Relaxed structures: SrCaMnSe3

In SrCaMnSe3, one Mn atom in 6 was replaced by Fe or Ag. All runs used one cell of 36 atoms, in which the atoms and the lattice relaxed.

SrCaMnSe3 (Cmcm), spin-polarized, not the ground state, relaxed in r2SCAN:
{"group": "Cmcm", "cell": {"a": 4.199, "b": 13.786, "c": 11.143}, "sites": [["Ca", "4a", 0, 0, 0], ["Mn", "4c", 0, 0.4741, 0.75], ["Se", "4c", 0, 0.0823, 0.75], ["Se", "8f", 0, 0.3618, 0.5757], ["Sr", "4c", 0, 0.2442, 0.25]]}

SrCaMnSe3 (Cmcm), spin-polarized, not the ground state, relaxed in PBEsol:
{"group": "Cmcm", "cell": {"a": 4.145, "b": 13.495, "c": 10.923}, "sites": [["Ca", "4a", 0, 0, 0], ["Mn", "4c", 0, 0.4708, 0.75], ["Se", "4c", 0, 0.0795, 0.75], ["Se", "8f", 0, 0.3585, 0.5741], ["Sr", "4c", 0, 0.2466, 0.25]]}

SrCaMnSe3 (Cmcm), spin-polarized, not the ground state, relaxed in r2SCAN+rVV10:
{"group": "Cmcm", "cell": {"a": 4.185, "b": 13.682, "c": 10.996}, "sites": [["Ca", "4a", 0, 0, 0], ["Mn", "4c", 0, 0.4723, 0.75], ["Se", "4c", 0, 0.0812, 0.75], ["Se", "8f", 0, 0.3598, 0.5733], ["Sr", "4c", 0, 0.2461, 0.25]]}

Fe substituting for Mn in SrCaMnSe3 (Cmcm), 1 in 6, spin-polarized, not the ground state, relaxed in r2SCAN:
{"group": "Amm2", "cell": {"a": 11.132, "b": 12.58, "c": 13.752}, "sites": [["Ca", "4c", 0.2495, 0, 0.3337], ["Ca", "8f", 0.2492, 0.1668, 0.8324], ["Fe", "2a", 0, 0, 0.8646], ["Mn", "2b", 0.5, 0, 0.8065], ["Mn", "4d", 0, 0.1674, 0.3594], ["Mn", "4e", 0.5, 0.1668, 0.3066], ["Se", "2a", 0, 0, 0.2509], ["Se", "2b", 0.5, 0, 0.4148], ["Se", "4c", 0.1721, 0, 0.9701], ["Se", "4c", 0.3256, 0, 0.6941], ["Se", "4d", 0, 0.1638, 0.7532], ["Se", "4e", 0.5, 0.1664, 0.915], ["Se", "8f", 0.1747, 0.1668, 0.4719], ["Se", "8f", 0.3253, 0.1664, 0.1942], ["Sr", "2a", 0, 0, 0.5816], ["Sr", "2b", 0.5, 0, 0.0889], ["Sr", "4d", 0, 0.169, 0.079], ["Sr", "4e", 0.5, 0.1666, 0.5882]]}

Fe substituting for Mn in SrCaMnSe3 (Cmcm), 1 in 6, spin-polarized, not the ground state, relaxed in PBEsol:
{"group": "Amm2", "cell": {"a": 10.918, "b": 12.412, "c": 13.458}, "sites": [["Ca", "4c", 0.2494, 0, 0.3339], ["Ca", "8f", 0.2496, 0.1669, 0.8326], ["Fe", "2a", 0, 0, 0.8662], ["Mn", "2b", 0.5, 0, 0.8031], ["Mn", "4d", 0, 0.1675, 0.3629], ["Mn", "4e", 0.5, 0.1667, 0.3032], ["Se", "2a", 0, 0, 0.2538], ["Se", "2b", 0.5, 0, 0.412], ["Se", "4c", 0.1728, 0, 0.9729], ["Se", "4c", 0.3241, 0, 0.6909], ["Se", "4d", 0, 0.1632, 0.7562], ["Se", "4e", 0.5, 0.1665, 0.9122], ["Se", "8f", 0.1763, 0.1669, 0.4753], ["Se", "8f", 0.3236, 0.1663, 0.1909], ["Sr", "2a", 0, 0, 0.584], ["Sr", "2b", 0.5, 0, 0.0865], ["Sr", "4d", 0, 0.169, 0.0816], ["Sr", "4e", 0.5, 0.1665, 0.5859]]}

Fe substituting for Mn in SrCaMnSe3 (Cmcm), 1 in 6, spin-polarized, not the ground state, relaxed in r2SCAN+rVV10:
{"group": "Amm2", "cell": {"a": 10.987, "b": 12.539, "c": 13.651}, "sites": [["Ca", "4c", 0.2495, 0, 0.3336], ["Ca", "8f", 0.2493, 0.1668, 0.8325], ["Fe", "2a", 0, 0, 0.8664], ["Mn", "2b", 0.5, 0, 0.8047], ["Mn", "4d", 0, 0.1674, 0.3611], ["Mn", "4e", 0.5, 0.1668, 0.3049], ["Se", "2a", 0, 0, 0.2519], ["Se", "2b", 0.5, 0, 0.4137], ["Se", "4c", 0.1744, 0, 0.9721], ["Se", "4c", 0.3232, 0, 0.6922], ["Se", "4d", 0, 0.1637, 0.7543], ["Se", "4e", 0.5, 0.1664, 0.914], ["Se", "8f", 0.1771, 0.1668, 0.4738], ["Se", "8f", 0.3229, 0.1664, 0.1922], ["Sr", "2a", 0, 0, 0.5833], ["Sr", "2b", 0.5, 0, 0.0871], ["Sr", "4d", 0, 0.169, 0.081], ["Sr", "4e", 0.5, 0.1666, 0.5863]]}

Ag substituting for Mn in SrCaMnSe3 (Cmcm), 1 in 6, spin-polarized, not the ground state, relaxed in r2SCAN:
{"group": "Amm2", "cell": {"a": 11.063, "b": 12.591, "c": 13.799}, "sites": [["Ag", "2a", 0, 0, 0.8592], ["Ca", "4c", 0.2498, 0, 0.3325], ["Ca", "8f", 0.2449, 0.1633, 0.8349], ["Mn", "2b", 0.5, 0, 0.8078], ["Mn", "4d", 0, 0.1656, 0.3579], ["Mn", "4e", 0.5, 0.1676, 0.308], ["Se", "2a", 0, 0, 0.2509], ["Se", "2b", 0.5, 0, 0.4149], ["Se", "4c", 0.1864, 0, 0.9788], ["Se", "4c", 0.3263, 0, 0.6945], ["Se", "4d", 0, 0.1757, 0.7469], ["Se", "4e", 0.5, 0.1671, 0.9143], ["Se", "8f", 0.1738, 0.1657, 0.4711], ["Se", "8f", 0.3272, 0.1678, 0.196], ["Sr", "2a", 0, 0, 0.5837], ["Sr", "2b", 0.5, 0, 0.0865], ["Sr", "4d", 0, 0.1622, 0.0729], ["Sr", "4e", 0.5, 0.1671, 0.5886]]}

Ag substituting for Mn in SrCaMnSe3 (Cmcm), 1 in 6, spin-polarized, not the ground state, relaxed in PBEsol:
{"group": "Amm2", "cell": {"a": 10.861, "b": 12.414, "c": 13.509}, "sites": [["Ag", "2a", 0, 0, 0.8613], ["Ca", "4c", 0.2498, 0, 0.3325], ["Ca", "8f", 0.2455, 0.1636, 0.8353], ["Mn", "2b", 0.5, 0, 0.8051], ["Mn", "4d", 0, 0.1649, 0.3614], ["Mn", "4e", 0.5, 0.1669, 0.3045], ["Se", "2a", 0, 0, 0.2535], ["Se", "2b", 0.5, 0, 0.412], ["Se", "4c", 0.1892, 0, 0.9819], ["Se", "4c", 0.3252, 0, 0.6918], ["Se", "4d", 0, 0.177, 0.7497], ["Se", "4e", 0.5, 0.1679, 0.911], ["Se", "8f", 0.1749, 0.1654, 0.4744], ["Se", "8f", 0.3258, 0.1677, 0.1929], ["Sr", "2a", 0, 0, 0.5864], ["Sr", "2b", 0.5, 0, 0.0839], ["Sr", "4d", 0, 0.1618, 0.0745], ["Sr", "4e", 0.5, 0.1671, 0.5864]]}

Ag substituting for Mn in SrCaMnSe3 (Cmcm), 1 in 6, spin-polarized, not the ground state, relaxed in r2SCAN+rVV10:
{"group": "Amm2", "cell": {"a": 10.924, "b": 12.551, "c": 13.69}, "sites": [["Ag", "2a", 0, 0, 0.8606], ["Ca", "4c", 0.2498, 0, 0.3325], ["Ca", "8f", 0.2451, 0.1633, 0.835], ["Mn", "2b", 0.5, 0, 0.8061], ["Mn", "4d", 0, 0.1656, 0.3597], ["Mn", "4e", 0.5, 0.1676, 0.3064], ["Se", "2a", 0, 0, 0.2517], ["Se", "2b", 0.5, 0, 0.4139], ["Se", "4c", 0.1887, 0, 0.9805], ["Se", "4c", 0.324, 0, 0.6926], ["Se", "4d", 0, 0.1757, 0.7478], ["Se", "4e", 0.5, 0.1672, 0.9133], ["Se", "8f", 0.1762, 0.1658, 0.4731], ["Se", "8f", 0.3249, 0.1678, 0.1942], ["Sr", "2a", 0, 0, 0.5856], ["Sr", "2b", 0.5, 0, 0.0849], ["Sr", "4d", 0, 0.1622, 0.0745], ["Sr", "4e", 0.5, 0.1671, 0.5867]]}
